Relaxed structures: ScAl2N3

A uniaxial stress strained ScAl2N3 along [100]. Positive strain is tensile. Indices refer to the conventional cell of the ordered crystal (Cm). On the hexagonal axes of the simpler crystal in which Al and Sc aren't told apart, [100] is of the type <10-12>. The atoms and the rest of the lattice relaxed, so that the only stress is the imposed one.

ScAl2N3 (Cm), -1.2% uniaxial strain along [100], relaxed in PBE (VASP):
{"group": "Cm", "cell": {"a": 11.617, "b": 3.272, "c": 7.668, "beta": 102.97}, "sites": [["Al", "2a", 0.0555, 0.5, 0.1203], ["Al", "2a", 0.2238, 0, 0.4401], ["Al", "2a", 0.3874, 0.5, 0.7756], ["Al", "2a", 0.4467, 0.5, 0.3894], ["N", "2a", 0.0933, 0, 0.5521], ["N", "2a", 0.1449, 0, 0.1879], ["N", "2a", 0.2635, 0.5, 0.8943], ["N", "2a", 0.3177, 0.5, 0.5167], ["N", "2a", 0.4363, 0, 0.2575], ["N", "2a", 0.4734, 0, 0.864], ["Sc", "2a", 0.1076, 0.5, 0.7135], ["Sc", "2a", 0.2851, 0, 0.0534]]}

ScAl2N3 (Cm), +1.2% uniaxial strain along [100], relaxed in PBE (VASP):
{"group": "Cm", "cell": {"a": 11.899, "b": 3.25, "c": 7.635, "beta": 103.61}, "sites": [["Al", "2a", 0.0541, 0.5, 0.1204], ["Al", "2a", 0.2229, 0, 0.4408], ["Al", "2a", 0.3869, 0.5, 0.7759], ["Al", "2a", 0.4469, 0.5, 0.3906], ["N", "2a", 0.0941, 0, 0.5516], ["N", "2a", 0.1445, 0, 0.1864], ["N", "2a", 0.2649, 0.5, 0.8933], ["N", "2a", 0.3182, 0.5, 0.5147], ["N", "2a", 0.437, 0, 0.2562], ["N", "2a", 0.4738, 0, 0.8621], ["Sc", "2a", 0.1077, 0.5, 0.7166], ["Sc", "2a", 0.2842, 0, 0.0563]]}

ScAl2N3 (Cm), +2.4% uniaxial strain along [100], relaxed in PBE (VASP):
{"group": "Cm", "cell": {"a": 12.04, "b": 3.241, "c": 7.612, "beta": 103.88}, "sites": [["Al", "2a", 0.0536, 0.5, 0.1203], ["Al", "2a", 0.2225, 0, 0.4411], ["Al", "2a", 0.3867, 0.5, 0.776], ["Al", "2a", 0.4471, 0.5, 0.3912], ["N", "2a", 0.0945, 0, 0.5515], ["N", "2a", 0.1442, 0, 0.1855], ["N", "2a", 0.2656, 0.5, 0.8929], ["N", "2a", 0.3182, 0.5, 0.5135], ["N", "2a", 0.4374, 0, 0.2557], ["N", "2a", 0.4738, 0, 0.861], ["Sc", "2a", 0.1078, 0.5, 0.7183], ["Sc", "2a", 0.2839, 0, 0.0578]]}

ScAl2N3 (Cm), +2.4% uniaxial strain along [100], other dimensions held, relaxed in PBE (VASP):
{"group": "Cm", "cell": {"a": 12.04, "b": 3.26, "c": 7.664, "beta": 103.63}, "sites": [["Al", "2a", 0.0538, 0.5, 0.1204], ["Al", "2a", 0.2225, 0, 0.4409], ["Al", "2a", 0.3868, 0.5, 0.7761], ["Al", "2a", 0.4471, 0.5, 0.391], ["N", "2a", 0.0941, 0, 0.5516], ["N", "2a", 0.1445, 0, 0.186], ["N", "2a", 0.2653, 0.5, 0.8932], ["N", "2a", 0.3181, 0.5, 0.5142], ["N", "2a", 0.4371, 0, 0.2556], ["N", "2a", 0.474, 0, 0.8613], ["Sc", "2a", 0.1081, 0.5, 0.7175], ["Sc", "2a", 0.2841, 0, 0.057]]}
